Computed properties of Ti5C4 (I4/m)

This crystal was built from Hf5N4 (I4/m) by replacing Hf by Ti, then replacing N by C.

GPAW relaxed the cell in PBEsol, with GPAW's PBE PAW data sets, plane waves to 850 eV, Gaussian smearing of 0.1 eV. A copy was also relaxed with the machine-learned potential MACE-MPA-0 and r2SCAN (VASP).

Computing times, on virtual CPUs of a shared AMD EPYC server
Method | k-points | One run
PBEsol (GPAW) | 9×9×9 | 4 min on 8 CPUs
TM (VASP) | 9×9×9 | not given
r2SCAN (VASP) | 9×9×9 | not given
RPA@r2SCAN (VASP) | n/a | not given
MACE-MPA-0 | n/a | under 1 s on 1 CPU
PBEsol+DMFT (w2dynamics) | 10×10×10 | not given
One run is the wall time to compute the 9-atom cell from scratch, at fixed geometry with those k-points, plus any analysis of its bands, orbitals and charges, which differs between methods. The RPA's time for a cell covers about twenty starts of its program, on the primitive cell and several k-meshes, which count as one run. DMFT's k-points and times are for primitive cells, which can have fewer atoms, and one run covers its bands and all the iterations of its loop.

The formation energy's elemental references include diamond-cubic C. The density of states is a broadened average over interpolated bands, and can be 20% or more from the value at the Fermi level itself.

data_Ti5C4
_symmetry_space_group_name_H-M 'I4/m'
_symmetry_Int_Tables_number 87
_cell_length_a 6.823
_cell_length_b 6.823
_cell_length_c 4.28
_cell_angle_alpha 90
_cell_angle_beta 90
_cell_angle_gamma 90
loop_
_atom_site_label
_atom_site_fract_x
_atom_site_fract_y
_atom_site_fract_z
C1 0.2972 0.0996 0
Ti1 0 0 0
Ti2 0.1868 0.3894 0

At 0 K, MACE-MPA-0 finds no imaginary vibration in a supercell of 72 atoms. The RPA's numerical error is about 5 meV per atom in a crystal with a clear gap and 15 in one without, or at times three times that, so it doesn't resolve smaller differences. In RPA@r2SCAN (VASP), at the PBEsol geometry and so with some strain energy, this crystal's formation energy from the elements is −0.870 eV/atom.

Property | PBEsol | MACE-MPA-0 | r2SCAN
Formation energy (eV/atom) | −0.880 | −0.865 | −1.003
Volume per atom (Å³) | 11.07 | 11.30 | 11.34
Bulk modulus (GPa) | n/a | 230 | n/a
Density of states at E_F (states/eV per atom) | 0.29 | n/a | 0.29

It has no band gap in PBEsol, and the states at the Fermi level are mainly Ti d. Dynamical mean-field theory (PBEsol+DMFT in w2dynamics; U = 4.6 eV and J = 0.57 eV on Ti d) describes the paramagnet at 600 K. Such results depend on U and J. The paramagnet is a Fermi liquid. It has a mass enhancement of 1.1 and no large unscreened d moment.